Crystal record: Sc8InGaAl2N12 (P-1)

Sc8InGaAl2N12 was modelled from Sc4InAlN6 (C2/m; itself made from ScN by substitution) by replacing 50% of the In by Ga in an ordered pattern.

Method
We optimised the atoms and lattice with plane-wave r2SCAN in our DFT code, keeping the symmetry. We then ran the hybrid PBE0 (our DFT code) on the result. For comparison we relaxed it with PBE (our DFT code).

Computing times, on virtual CPUs of a shared Intel Xeon (Granite Rapids) server
Method | k-points | One run
r2SCAN (our DFT code) | 4×4×3 | 2.4 min on 2 CPUs
r2SCAN (VASP) | 4×4×3 | not given
PBE (our DFT code) | 4×4×3 | 2.8 min on 1 CPU
r2SCAN+rVV10 (our DFT code) | 4×4×3 | 3.4 min on 6 CPUs
PBE0 (our DFT code) | 2×2×2 | 3.8 min on 2 CPUs
One run is the wall time to compute the 24-atom cell from scratch, at fixed geometry with those k-points, plus any analysis of its bands, orbitals and charges, which differs between methods.

Properties
Method | Band gap (eV) | Formation energy (eV/atom) | Volume per atom (Å³) | Bulk modulus (GPa)
r2SCAN | 1.16 | −1.644 | 10.81 | n/a
PBE0 | 2.54 | n/a | n/a | n/a
PBE | 0.81 | −1.368 | 10.98 | 200

In r2SCAN the gap is direct in this ordered cell; the valence edge is mainly N p; the conduction edge is mainly Sc d.

Stability
At 0 K, PBE finds no imaginary vibration at the zone centre. Its r2SCAN energy of mixing from Sc4InAlN6 and Sc4GaAlN6 in the C2/m structure is +6 meV/atom.

Structure
The crystal is triclinic, P-1 (No. 2), with a = 6.282 Å, b = 6.283 Å, c = 8.209 Å, α = 67.6°, β = 79.1°, γ = 60.0°. Its sites are N 2i (0.653, 0.587, 0.160), 2i (0.167, 0.073, 0.160), 2i (0.669, 0.093, 0.153), 2i (0.174, 0.596, 0.158), 2i (0.499, 0.246, 0.502), 2i (0.002, 0.252, 0.496); Al 1a (0, 0, 0), 1e (1/2, 1/2, 0); Sc 2i (0.832, 0.168, 0.328), 2i (0.333, 0.669, 0.328), 2i (0.168, 0.329, 0.673), 2i (0.335, 0.169, 0.327); Ga 1d (1/2, 0, 0); In 1c (0, 1/2, 0).